Relaxed structures: Gd2O2S

The amount of N in Gd2O2S was varied, by putting it in place of one O atom in cells of 30, 15 and 10 atoms. In each cell the atoms and the lattice relaxed.

Gd2O2S (P-3m1), spin-polarized, relaxed in r2SCAN+rVV10 (VASP):
{"group": "P-3m1", "cell": {"a": 3.841, "c": 6.646}, "sites": [["Gd", "2d", "1/3", "2/3", 0.281], ["O", "2d", "1/3", "2/3", 0.6291], ["S", "1a", 0, 0, 0]]}

N substituting for O in Gd2O2S (P-3m1), 8.33% N, spin-polarized, relaxed in PBEsol (VASP):
{"group": "P31m", "cell": {"a": 6.625, "c": 13.188}, "sites": [["Gd", "1a", 0, 0, 0.1431], ["Gd", "1a", 0, 0, 0.6407], ["Gd", "2b", "1/3", "2/3", 0.1398], ["Gd", "2b", "1/3", "2/3", 0.6405], ["Gd", "3c", 0, 0.3335, 0.8599], ["Gd", "3c", 0, 0.3362, 0.3588], ["N", "1a", 0, 0, 0.3183], ["O", "1a", 0, 0, 0.8149], ["O", "2b", "1/3", "2/3", 0.3135], ["O", "2b", "1/3", "2/3", 0.815], ["O", "3c", 0, 0.3339, 0.6854], ["O", "3c", 0, 0.334, 0.1838], ["S", "3c", 0, 0.6677, 0.9998], ["S", "3c", 0, 0.6683, 0.5008]]}

N substituting for O in Gd2O2S (P-3m1), 8.33% N, spin-polarized, relaxed in r2SCAN+rVV10 (VASP):
{"group": "P31m", "cell": {"a": 6.673, "c": 13.281}, "sites": [["Gd", "1a", 0, 0, 0.1407], ["Gd", "1a", 0, 0, 0.6408], ["Gd", "2b", "1/3", "2/3", 0.1399], ["Gd", "2b", "1/3", "2/3", 0.6408], ["Gd", "3c", 0, 0.3334, 0.8593], ["Gd", "3c", 0, 0.3414, 0.3593], ["N", "1a", 0, 0, 0.3188], ["O", "1a", 0, 0, 0.8146], ["O", "2b", "1/3", "2/3", 0.3132], ["O", "2b", "1/3", "2/3", 0.8148], ["O", "3c", 0, 0.3333, 0.1844], ["O", "3c", 0, 0.3338, 0.6857], ["S", "3c", 0, 0.6677, 0.9998], ["S", "3c", 0, 0.6693, 0.5007]]}
